Relaxed structures: Ru2Ir2CuAl3

Films of Ru2Ir2CuAl3 with (10-10) faces were cut to different thicknesses. Each has the bulk's composition, and bare surfaces. Indices refer to the conventional cell of the ordered crystal (R-3m). The in-plane lattice was held at the bulk's, and all atoms relaxed.

Ru2Ir2CuAl3 (R-3m), relaxed in PBEsol:
{"group": "R-3m", "cell": {"a": 4.201, "c": 20.541}, "sites": [["Al", "3a", 0, 0, 0], ["Al", "6c", 0, 0, 0.2484], ["Cu", "3b", 0, 0, 0.5], ["Ir", "6c", 0, 0, 0.3746], ["Ru", "6c", 0, 0, 0.1254]]}

The (10-10) surface of Ru2Ir2CuAl3 (R-3m), 3.6 Å film, relaxed in PBEsol:
24
Lattice="4.2006 0 0 0 20.5413 0 0 0 15.4252" pbc="T T F"
Cu 2.1 3.351 5.65
Al 2.1 8.04 6.116
Al 2.1 19.054 6.351
Al 2.1 13.469 6.53
Ir 2.1 0.976 6.609
Ir 2.1 5.608 6.869
Ru 2.1 16.13 6.939
Ru 0 9.363 7.249
Ru 2.1 10.461 7.415
Ir 0 14.594 7.378
Al 0 1.658 7.6
Al 0 6.847 7.713
Cu 0 17.118 7.713
Al 0 12.036 7.826
Ru 2.1 3.234 8.01
Ir 0 19.642 8.047
Ru 0 4.331 8.176
Ru 2.1 18.106 8.487
Ir 2.1 8.086 8.557
Ir 2.1 12.719 8.816
Al 2.1 0.225 8.895
Al 2.1 15.182 9.074
Al 2.1 5.654 9.309
Cu 2.1 10.343 9.775

The (10-10) surface of Ru2Ir2CuAl3 (R-3m), 4.9 Å film, relaxed in PBEsol:
32
Lattice="4.2006 0 0 0 20.5413 0 0 0 16.6378" pbc="T T F"
Al 2.1 13.585 6.532
Al 2.1 8.415 6.578
Al 2.1 18.66 6.609
Ir 2.1 0.691 6.738
Cu 2.1 3.277 6.687
Ru 2.1 10.991 6.749
Ru 2.1 16.083 6.759
Ir 2.1 5.748 6.938
Al 0 1.897 7.315
Al 0 12.145 7.516
Cu 0 17.242 7.471
Ru 0 4.507 7.553
Al 0 7.061 7.594
Ru 0 9.587 7.595
Ir 0 14.674 7.663
Ir 0 19.677 7.653
Ir 2.1 7.711 8.985
Ir 2.1 12.714 8.975
Ru 2.1 17.801 9.043
Al 2.1 20.328 9.044
Ru 2.1 2.34 9.085
Al 2.1 15.243 9.122
Cu 2.1 10.147 9.167
Al 2.1 4.95 9.323
Ir 0 1.099 9.7
Ir 0 6.156 9.9
Ru 0 11.306 9.879
Ru 0 16.397 9.889
Cu 0 3.57 9.951
Al 0 8.728 10.029
Al 0 13.804 10.106
Al 0 18.974 10.06

The (10-10) surface of Ru2Ir2CuAl3 (R-3m), 4.9 Å film, relaxed in r2SCAN:
32
Lattice="4.2101 0 0 0 20.5883 0 0 0 16.6378" pbc="T T F"
Al 2.105 8.412 6.598
Al 2.105 13.599 6.553
Al 2.105 18.699 6.623
Ir 2.105 0.699 6.689
Cu 2.105 3.28 6.668
Ru 2.105 11.012 6.697
Ru 2.105 16.105 6.659
Ir 2.105 5.763 6.897
Al 0 1.852 7.358
Cu 0 17.225 7.507
Ru 0 4.493 7.562
Al 0 7.043 7.646
Ru 0 9.576 7.585
Al 0 12.119 7.603
Ir 0 19.678 7.634
Ir 0 14.653 7.656
Ir 2.105 7.773 9.004
Ir 2.105 12.798 8.982
Al 2.105 15.332 9.035
Al 2.105 20.408 8.992
Ru 2.105 2.37 9.076
Cu 2.105 10.226 9.131
Ru 2.105 17.875 9.053
Al 2.105 5.01 9.28
Ir 0 1.099 9.741
Ir 0 6.164 9.949
Ru 0 16.439 9.941
Cu 0 3.583 9.97
Al 0 8.752 10.015
Ru 0 11.346 9.979
Al 0 19.039 10.04
Al 0 13.852 10.084

The (10-10) surface of Ru2Ir2CuAl3 (R-3m), 6.1 Å film, relaxed in PBEsol:
40
Lattice="4.2006 0 0 0 20.5413 0 0 0 17.8504" pbc="T T F"
Cu 2.1 3.277 6.41
Al 2.1 8.357 6.53
Al 2.1 13.56 6.47
Ru 2.1 10.968 6.618
Ru 2.1 16.151 6.615
Al 2.1 18.698 6.615
Ir 2.1 0.726 6.658
Ir 2.1 5.802 6.729
Ru 0 4.304 7.503
Al 0 1.744 7.615
Ru 0 9.431 7.611
Ir 0 14.527 7.578
Al 0 11.952 7.722
Cu 0 17.098 7.723
Ir 0 19.616 7.742
Al 0 6.86 7.769
Al 2.1 15.415 8.849
Al 2.1 0 8.925
Ru 2.1 2.626 8.86
Cu 2.1 10.271 8.925
Ir 2.1 12.824 8.878
Al 2.1 5.126 9.002
Ir 2.1 7.718 8.973
Ru 2.1 17.916 8.99
Ir 0 0.925 10.108
Cu 0 3.443 10.128
Al 0 8.589 10.129
Al 0 13.682 10.081
Ru 0 11.11 10.239
Al 0 18.798 10.236
Ir 0 6.015 10.272
Ru 0 16.238 10.348
Ir 2.1 14.739 11.121
Al 2.1 1.844 11.236
Ru 2.1 4.39 11.236
Ru 2.1 9.573 11.232
Ir 2.1 19.816 11.192
Al 2.1 12.184 11.32
Al 2.1 6.982 11.38
Cu 2.1 17.264 11.44

The (10-10) surface of Ru2Ir2CuAl3 (R-3m), 6.1 Å film, relaxed in r2SCAN:
40
Lattice="4.2101 0 0 0 20.5883 0 0 0 17.8504" pbc="T T F"
Cu 2.105 3.294 6.4
Al 2.105 8.383 6.527
Al 2.105 13.603 6.501
Ir 2.105 0.748 6.648
Ru 2.105 11.019 6.606
Ru 2.105 16.199 6.61
Al 2.105 18.758 6.636
Ir 2.105 5.829 6.714
Ru 0 4.329 7.492
Al 0 1.746 7.639
Ru 0 9.456 7.591
Ir 0 14.552 7.597
Cu 0 17.139 7.722
Ir 0 19.67 7.735
Al 0 6.88 7.76
Al 0 11.978 7.757
Al 2.105 0 8.925
Ru 2.105 2.628 8.858
Cu 2.105 10.294 8.925
Ir 2.105 12.854 8.895
Al 2.105 15.45 8.854
Al 2.105 5.138 8.996
Ir 2.105 7.734 8.955
Ru 2.105 17.96 8.992
Ir 0 0.918 10.116
Cu 0 3.449 10.129
Al 0 8.611 10.094
Al 0 13.708 10.091
Al 0 18.843 10.212
Ir 0 6.036 10.253
Ru 0 11.133 10.259
Ru 0 16.26 10.358
Ir 2.105 14.759 11.136
Al 2.105 1.83 11.215
Ru 2.105 4.389 11.24
Ru 2.105 9.57 11.244
Ir 2.105 19.84 11.202
Al 2.105 6.986 11.35
Al 2.105 12.206 11.323
Cu 2.105 17.294 11.45
